Relaxed structures: Pd2GeO6

In Pd2GeO6, every O atom was replaced by S or Se. Each began in the structure of Pd2GeO6, and the atoms and the lattice relaxed within its symmetry.

Pd2GeO6 (C2/m), relaxed in r2SCAN+D3(BJ) (VASP):
{"group": "C2/m", "cell": {"a": 12.262, "b": 2.978, "c": 5.58, "beta": 96.69}, "sites": [["Ge", "2a", 0, 0, 0], ["O", "4i", 0.0018, 0.5, 0.2253], ["O", "4i", 0.1544, 0, 0.0891], ["O", "4i", 0.1727, 0, 0.5709], ["Pd", "4i", 0.1638, 0.5, 0.3304]]}

Pd2GeO6 (C2/m), relaxed in rev-vdW-DF2 (VASP):
{"group": "C2/m", "cell": {"a": 12.357, "b": 3.003, "c": 5.628, "beta": 96.81}, "sites": [["Ge", "2a", 0, 0, 0], ["O", "4i", 0.002, 0.5, 0.2267], ["O", "4i", 0.1552, 0, 0.0909], ["O", "4i", 0.1729, 0, 0.5704], ["Pd", "4i", 0.1638, 0.5, 0.3308]]}

Pd2GeS6 (C2/m), relaxed in rev-vdW-DF2 (VASP):
{"group": "C2/m", "cell": {"a": 14.642, "b": 3.49, "c": 6.95, "beta": 101.47}, "sites": [["Ge", "2a", 0, 0, 0], ["Pd", "4i", 0.1648, 0.5, 0.3323], ["S", "4i", 0.0016, 0.5, 0.7561], ["S", "4i", 0.1666, 0, 0.0992], ["S", "4i", 0.1691, 0, 0.5696]]}

Pd2GeSe6 (C2/m), relaxed in rev-vdW-DF2 (VASP):
{"group": "C2/m", "cell": {"a": 11.933, "b": 3.783, "c": 8.203, "beta": 94.92}, "sites": [["Ge", "2a", 0, 0, 0], ["Pd", "4i", 0.1661, 0.5, 0.33], ["Se", "4i", 0.036, 0.5, 0.7872], ["Se", "4i", 0.1359, 0, 0.5301], ["Se", "4i", 0.2036, 0, 0.1344]]}
